Relaxed structures: BaCu3O4

In BaCu3O4, one Cu atom in 12 (site 1 of 2) was replaced by Si, P or W. All runs used one cell of 32 atoms, in which the atoms and the lattice relaxed.

Si substituting for Cu (site 1 of 2) in BaCu3O4 (Cmmm), 1 in 12, spin-polarized, relaxed in r2SCAN:
{"group": "Fmmm", "cell": {"a": 7.896, "b": 11.107, "c": 21.943}, "sites": [["Ba", "8d", 0.25, 0, 0.25], ["Ba", "8e", 0.25, 0.25, 0], ["Cu", "4b", 0, 0, 0.5], ["Cu", "8c", 0, 0.25, 0.25], ["Cu", "8i", 0, 0, 0.127], ["Cu", "8i", 0, 0, 0.3735], ["Cu", "16m", 0, 0.2473, 0.3755], ["O", "16m", 0, 0.1082, 0.0547], ["O", "16m", 0, 0.1231, 0.4363], ["O", "16m", 0, 0.1253, 0.3124], ["O", "16m", 0, 0.1297, 0.1842], ["Si", "4a", 0, 0, 0]]}

Si substituting for Cu (site 1 of 2) in BaCu3O4 (Cmmm), 1 in 12, spin-polarized, relaxed in PBEsol (doubtful):
{"group": "Fmmm", "cell": {"a": 7.836, "b": 11.029, "c": 21.849}, "sites": [["Ba", "8d", 0.25, 0, 0.25], ["Ba", "8e", 0.25, 0.25, 0], ["Cu", "4b", 0, 0, 0.5], ["Cu", "8c", 0, 0.25, 0.25], ["Cu", "8i", 0, 0, 0.1271], ["Cu", "8i", 0, 0, 0.3737], ["Cu", "16m", 0, 0.249, 0.3758], ["O", "16m", 0, 0.1095, 0.0551], ["O", "16m", 0, 0.124, 0.4362], ["O", "16m", 0, 0.1248, 0.3131], ["O", "16m", 0, 0.1288, 0.1848], ["Si", "4a", 0, 0, 0]]}

W substituting for Cu (site 1 of 2) in BaCu3O4 (Cmmm), 1 in 12, spin-polarized, relaxed in r2SCAN:
{"group": "Fmmm", "cell": {"a": 7.98, "b": 11.198, "c": 22.101}, "sites": [["Ba", "8d", 0.25, 0, 0.25], ["Ba", "8e", 0.25, 0.25, 0], ["Cu", "4b", 0, 0, 0.5], ["Cu", "8c", 0, 0.25, 0.25], ["Cu", "8i", 0, 0, 0.133], ["Cu", "8i", 0, 0, 0.3742], ["Cu", "16m", 0, 0.2459, 0.3752], ["O", "16m", 0, 0.1198, 0.0596], ["O", "16m", 0, 0.1229, 0.4367], ["O", "16m", 0, 0.1257, 0.3138], ["O", "16m", 0, 0.1344, 0.1863], ["W", "4a", 0, 0, 0]]}

W substituting for Cu (site 1 of 2) in BaCu3O4 (Cmmm), 1 in 12, spin-polarized, relaxed in PBEsol:
{"group": "Fmmm", "cell": {"a": 7.92, "b": 11.115, "c": 21.992}, "sites": [["Ba", "8d", 0.25, 0, 0.25], ["Ba", "8e", 0.25, 0.25, 0], ["Cu", "4b", 0, 0, 0.5], ["Cu", "8c", 0, 0.25, 0.25], ["Cu", "8i", 0, 0, 0.1323], ["Cu", "8i", 0, 0, 0.3747], ["Cu", "16m", 0, 0.2481, 0.3755], ["O", "16m", 0, 0.1205, 0.06], ["O", "16m", 0, 0.123, 0.4367], ["O", "16m", 0, 0.1242, 0.3149], ["O", "16m", 0, 0.1322, 0.1872], ["W", "4a", 0, 0, 0]]}
